Crystal record: Ca4ZrMn3O12 (Amm2)

The starting structure is that of Sr4HfTi3O12 (Cmmm), with Ti replaced by Mn, Hf replaced by Zr, and Sr replaced by Ca.

Method
VASP relaxed the atoms and the lattice in PBE+U, with PBE PAW potentials (O, Ca_pv, Mn_pv, Zr_sv), a 520 eV cutoff, Gaussian smearing of 0.05 eV, U = 3.9 eV on Mn d and 3×3×6 k-points along the computed cell's own vectors. r2SCAN was run once at that geometry, with no U, from the same starting spins. The spins are collinear and spin–orbit coupling is left out, so no moment has an orbital part. An atom's moment is the part within a sphere round it, so the atoms' moments needn't add up to the cell's. In a test, such moments on V to Ni lay typically 0.2 to 0.4 μB from measured ordered moments. In a test, a search of spin orders like the one below ended with antiparallel spins for three in four known antiferromagnets, and with parallel ones for seven in eight ferromagnets.

Computing times, on virtual CPUs of a shared Intel Xeon server
Method | k-points | Work | Runs | Total CPU time
PBE+U (VASP) | 3×3×6 | 1 cell of 20 atoms, relaxed | 29 | 8.7 h
r2SCAN (VASP) | 3×3×6 | 1 cell of 20 atoms, fixed geometry | 1 | 53 min
A total includes any relaxation, mostly from another method's geometry, and further runs for band edges, spin states, other properties or references, whose cells and meshes can differ.

A machine-learned potential finds that the relaxed structure, once disturbed, distorts and gains about 71 meV per atom or more. In a metal, r2SCAN tends to overstate moments. The PBE+U formation energy is against the pure elements, each relaxed by the same method but with no U on Mn. It includes the fitted corrections of Wang et al. (2021) that the Materials Project uses: −0.687 eV for each O and −1.668 eV for each Mn. In a test on known compounds, such values lay typically 0.05 eV per atom from measured enthalpies, and over 0.18 in one case of ten. It doesn't show whether the crystal is stable against other compounds.

Structure
The crystal is orthorhombic, Amm2 (No. 38), with a = 3.875 Å, b = 7.757 Å, c = 15.651 Å. These and the sites are of the conventional cell, and the computed one has 20 atoms.

Element | Site | Position | Spin moment in PBE+U (μB) | Spin moment in r2SCAN (μB)
O | 2a | 0, 0, 0.6223 | 0.02 | 0.06
O | 2a | 0, 0, 0.3753 | −0.01 | −0.04
O | 2a | 0, 0, 0.1321 | 0.02 | −0.01
O | 2a | 0, 0, 0.8646 | 0.02 | 0.08
O | 4d | 0, 0.2514, 0.2464 | 0.02 | 0.00
O | 4d | 0, 0.2616, 0.0002 | 0.00 | 0.02
O | 2b | 1/2, 0, 0.7376 | −0.04 | 0.00
O | 2b | 1/2, 0, 0.4915 | −0.02 | 0.02
O | 2b | 1/2, 0, 0.2556 | 0.05 | −0.04
O | 2b | 1/2, 0, 0.9748 | 0.01 | 0.01
Ca | 4e | 1/2, 0.2662, 0.1417 | 0.00 | 0.00
Ca | 4e | 1/2, 0.2302, 0.3800 | 0.00 | 0.00
Mn | 2a | 0, 0, 0.7513 | 2.96 | 2.73
Mn | 2a | 0, 0, 0.5024 | 2.97 | 2.76
Mn | 2a | 0, 0, 0.2532 | −3.20 | −2.76
Zr | 2a | 0, 0, 0.0028 | 0.00 | 0.00

Results
Net spin moment of the 20-atom cell: PBE+U gives 2.93 μB, r2SCAN gives 3.00 μB
Formation energy: PBE+U gives −2.720 eV/atom
Volume: PBE+U gives 11.76 Å³ per atom

In PBE+U the state given has antiparallel spins that don't cancel, and no gap or one of under 0.1 eV. Its spins started with sizes of 5 μB on Mn. The crystal was first relaxed from a start with parallel spins, and two other patterns of signs were then tried at that geometry. The lower lay 14 meV per atom of Mn below the first state, so it was relaxed in its turn and is the one given. The first had parallel spins, with a net moment of 9.76 μB for this cell. An order that wasn't tried may lie lower. The relaxation kept the symmetry of the atoms and their starting spins. Any distortions of under 0.02 Å were then averaged out. The crystal started in the space group Cmmm and ended in Amm2. That change may belong to this one state at 0 K, and need not be seen in a sample.